Na2AgSn (P63/mmc)

Na2AgSn was derived from Na2MgSn (P63/mmc) by replacing Mg by Ag.

How was it computed?
The geometry is from PBE (VASP, 450 eV cutoff) under symmetry constraints. Values from the machine-learned potential MACE-MPA-0 follow a separate relaxation.

Computing times, on virtual CPUs of a shared server
Method | k-points | One run
PBE (VASP) | 8×8×4 | 2.7 min on 1 CPU
MACE-MPA-0 | n/a | under 1 s on 1 CPU
One run is the wall time to compute the 8-atom cell from scratch, at fixed geometry with those k-points, plus any analysis of its bands, orbitals and charges, which differs between methods.

The density of states is a broadened average over interpolated bands, and can be 20% or more from the value at the Fermi level itself.

Where are the atoms?
data_Na2AgSn
_symmetry_space_group_name_H-M 'P63/mmc'
_symmetry_Int_Tables_number 194
_cell_length_a 4.854
_cell_length_b 4.854
_cell_length_c 10.444
_cell_angle_alpha 90
_cell_angle_beta 90
_cell_angle_gamma 120
loop_
_atom_site_label
_atom_site_fract_x
_atom_site_fract_y
_atom_site_fract_z
Na1 0.6667 0.3333 0.0835
Ag1 0 0 0.25
Sn1 0.3333 0.6667 0.25

What is known of its stability?
At 0 K, PBE finds no imaginary vibration at the zone centre.

What does the calculation predict?
Formation energy (eV/atom): PBE gives −0.152, MACE-MPA-0 gives −0.164
Volume per atom (Å³): PBE gives 26.64, MACE-MPA-0 gives 26.32
Bulk modulus (GPa): MACE-MPA-0 gives 29
Density of states at E_F (states/eV per atom): PBE gives 0.56
Highest phonon at Γ (cm⁻¹): PBE gives 159, MACE-MPA-0 gives 164

It has no band gap in PBE, and the states at the Fermi level are mainly Sn p.